Relaxed structures: Cd3Ga2O6

In Cd3Ga2O6, every Ga atom was replaced by Al, Sc or In. Each began in the structure of Cd3Ga2O6, and the atoms and the lattice relaxed within its symmetry.

Cd3In2O6 (Cm), held on the lattice of Cd3Ga2O6, relaxed in PBEsol (Quantum ESPRESSO):
{"group": "Cm", "cell": {"a": 5.753, "b": 3.322, "c": 15.248, "beta": 97.23}, "sites": [["Cd", "2a", 0.2386, 0.5, 0.2114], ["Cd", "2a", 0.271, 0, 0.801], ["Cd", "2a", 0.3683, 0.5, 0.6043], ["In", "2a", 0.1367, 0, 0.4078], ["In", "2a", 0.4981, 0.5, 0.0064], ["O", "2a", 0.0903, 0, 0.2672], ["O", "2a", 0.1824, 0, 0.5461], ["O", "2a", 0.1863, 0.5, 0.0713], ["O", "2a", 0.3015, 0.5, 0.4021], ["O", "2a", 0.3089, 0, 0.9396], ["O", "2a", 0.4178, 0.5, 0.7426]]}
